Relaxed structures: CeRhAs

One point defect at a time was put into CeRhAs: As vacancy; As-on-Rh antisite. The perfect cell has 24 atoms. Its lattice was held, and the atoms relaxed.

CeRhAs (Pnma), relaxed in r2SCAN (VASP):
{"group": "Pnma", "cell": {"a": 7.637, "b": 4.421, "c": 7.157}, "sites": [["As", "4c", 0.2205, 0.25, 0.0943], ["Ce", "4c", 0.0088, 0.25, 0.7313], ["Rh", "4c", 0.2459, 0.25, 0.4415]]}

A neutral As-on-Rh antisite in CeRhAs (Pnma), 24-atom cell, relaxed in r2SCAN (VASP):
24
Lattice="-7.6373 4.4208 0 7.6373 4.4208 0 0 -4.4208 -7.1574" pbc="T T T"
As -5.91 1.105 -6.713
Rh -2.005 1.105 -6.712
Rh 5.646 1.105 -6.711
As 1.676 1.105 -6.495
Ce -3.826 -1.083 -5.432
Ce 3.811 -1.128 -5.432
Ce -0.034 -1.132 -5.302
Ce -0.034 3.342 -5.302
As -1.891 1.105 -4.251
As 5.675 1.105 -4.24
Rh 2.057 1.105 -4.101
As -5.669 1.105 -3.935
Rh -2.003 3.31 -3.134
Rh 5.634 3.321 -3.134
As 1.924 3.174 -2.866
As -5.713 3.457 -2.866
Ce -0.059 1.105 -1.897
Ce -0.008 5.526 -1.814
Ce -3.735 5.526 -1.72
Ce 3.869 5.526 -1.7
As -1.743 3.313 -0.654
As 5.894 3.318 -0.654
Rh -5.597 3.268 -0.411
Rh 2.04 3.363 -0.411

A neutral As-on-Rh antisite in CeRhAs (Pnma), 24-atom cell, relaxed in LDA (VASP):
24
Lattice="-7.2435 4.316 0 7.2435 4.316 0 0 -4.316 -7.2331" pbc="T T T"
As -5.734 1.079 -6.767
Rh -1.666 1.079 -6.693
Rh 5.47 1.079 -6.689
As 1.44 1.079 -6.517
Ce 3.587 -1.168 -5.638
Ce -3.656 -0.99 -5.638
Ce -0.079 -1.103 -5.213
Ce -0.079 3.261 -5.213
As 5.023 1.079 -4.267
As -5.388 1.079 -4.245
As -1.896 1.079 -4.247
Rh 2.267 1.079 -4.23
Rh -1.975 3.241 -3.073
Rh 5.268 3.233 -3.073
As 1.971 3.116 -2.924
As -5.273 3.358 -2.924
Ce -0.001 1.079 -2.032
Ce 0.016 5.395 -1.94
Ce -3.501 5.395 -1.557
Ce 3.664 5.395 -1.642
As -1.526 3.212 -0.642
As 5.717 3.262 -0.642
Rh -5.446 3.173 -0.496
Rh 1.797 3.301 -0.496
